CoInSn (F-43m)

CoInSn was modelled from CuInSn (F-43m) by replacing Cu by Co.

Method
r2SCAN: meta-GGA DFT (VASP), gave the structure
HSE06: hybrid DFT (VASP), relaxed for itself
PBEsol: plane-wave DFT (VASP), relaxed for itself

Computing times, on virtual CPUs of a shared Intel Xeon server
Method | k-points | One run
r2SCAN (VASP) | 10×10×10 | not given
PBEsol (VASP) | 10×10×10 | not given
MS-PBEl (VASP) | 10×10×10 | not given
LAK (VASP) | 10×10×10 | not given
HSE06 (VASP) | 8×8×8 | not given
RPA@r2SCAN (VASP) | n/a | not given
PBEsol+DMFT (w2dynamics) | 18×18×18 | 4.6 min on 8 CPUs
One run is the wall time to compute the 3-atom cell from scratch, at fixed geometry with those k-points, plus any analysis of its bands, orbitals and charges, which differs between methods. HSE06 (VASP) takes its exact exchange from every second k-point along each axis. The RPA's time for a cell covers about twenty starts of its program, on the primitive cell and several k-meshes, which count as one run. DMFT's k-points and times are for primitive cells, which can have fewer atoms, and one run covers its bands and all the iterations of its loop.

The properties listed below are for a state with no moment on Co. HSE06 tends to make a metal's bands too wide and its moments too large, so a GGA is often nearer to measurement. The density of states is a broadened average over interpolated bands, and can be 20% or more from the value at the Fermi level itself.

Structure
The crystal is cubic (F-43m). Its primitive cell in extended XYZ format, in Å:
3
Lattice="0 3.0686 3.0686 3.0686 0 3.0686 3.0686 3.0686 0" pbc="T T T"
Co 0 0 0
In 4.603 4.603 4.603
Sn 1.534 1.534 1.534

Stability
At 0 K, PBEsol finds no imaginary vibration at the zone centre. In r2SCAN it is unstable against its elements. The RPA's numerical error is about 5 meV per atom in a crystal with a clear gap and 15 in one without, or at times three times that, so it doesn't resolve smaller differences. Its formation energies count from magnetic elements whose own energies can be 0.1 to 0.2 eV per atom off. In RPA@r2SCAN (VASP), at the r2SCAN geometry, this crystal's formation energy from the elements is −0.004 eV/atom.

Properties
Property | r2SCAN | HSE06 | PBEsol
Formation energy (eV/atom) | 0.059 | 0.170 | −0.055
Volume per atom (Å³) | 19.26 | 19.01 | 18.92
Bulk modulus (GPa) | 105 | n/a | 107
Density of states at E_F (states/eV per atom) | 0.71 | 0.46 | 0.74
Shear modulus (GPa) | 47 | n/a | 46
Debye temperature from elasticity (K) | 294 | n/a | 290

It has no band gap in r2SCAN, and the states at the Fermi level are mainly Co d. It has none in HSE06 either. Dynamical mean-field theory (PBEsol+DMFT in w2dynamics; U = 7.3 eV and J = 0.88 eV on Co d) describes the paramagnet at 600 K. Such results depend on U and J. The paramagnet is a Fermi liquid. It has a mass enhancement of 1.4 and no large unscreened d moment.